Tetragonal ZrSiC2 from first principles

ZrSiC2 was built from ZrTaC2 (P4/mmm; itself made from TaC by substitution) by replacing Ta by Si.

How was it computed?
PBEsol: plane-wave DFT (VASP), gave the structure
SevenNet-l3i5: machine-learned potential, relaxed for itself

Computing times, on virtual CPUs of a shared server
Method | k-points | One run
PBEsol (VASP) | 13×13×9 | not given
r2SCAN (GPAW) | 13×13×9 | 2.3 min on 2 CPUs
SevenNet-l3i5 | n/a | under 1 s on 1 CPU
One run is the wall time to compute the 4-atom cell from scratch, at fixed geometry with those k-points, plus any analysis of its bands, orbitals and charges, which differs between methods.

A machine-learned potential finds that this structure, once disturbed, distorts and gains at least 252 meV per atom. The formation energy's elemental references include diamond-cubic C. The plasma energy is the unscreened one, from the bands' slopes on the Fermi surface, which was sampled on a fine grid of its own, and not on the k-mesh. It is not the plasmon's energy, which is shifted by transitions between bands. Among metals that have been measured, Drude fits to optical data mostly come within 10% of such values for simple and noble metals. They are up to about 40% lower for transition metals and their compounds, and lower still for strongly correlated ones. The mean over directions is a root mean square. The product ρλ of resistivity and mean free path follows from the Fermi surface alone, which was sampled on a fine grid of its own, and not on the k-mesh. It assumes one mean free path λ for all electrons, and gives neither ρ nor λ by itself. The smaller it is, the less resistivity a thin film's or wire's surfaces add. As a guide to real films it is rough: among metals that have been measured, fits to resistivity against thickness match it for some, and are larger for most, at times tenfold. The mean over directions is a harmonic one, and can be far from the value in any one direction: here the values in the basal plane and along c differ by a factor of up to 1.5.

Where are the atoms?
The crystal is tetragonal (P4/mmm). Its primitive cell in POSCAR format:
ZrSiC2
1.0
3.1463 0 0
0 3.1463 0
0 0 4.5032
C Zr Si
2 1 1
Direct
0 0 0.5
0.5 0.5 0
0.5 0.5 0.5
0 0 0

What is known of its stability?
At 0 K, PBEsol finds it unstable, with imaginary vibration at the zone centre (down to 376i cm⁻¹). In PBEsol it is unstable against its elements.

What does the calculation predict?
Property | PBEsol | SevenNet-l3i5
Formation energy (eV/atom) | 0.197 | 0.323
Volume per atom (Å³) | 11.14 | 11.59
Drude plasma energy (mean over directions), in eV | 5.39 | n/a
Resistivity times mean free path, ρλ (mean over directions), in 10⁻¹⁶ Ω m² | 14.0 | n/a

It has no band gap in PBEsol, and the states at the Fermi level are mainly C p and Zr d.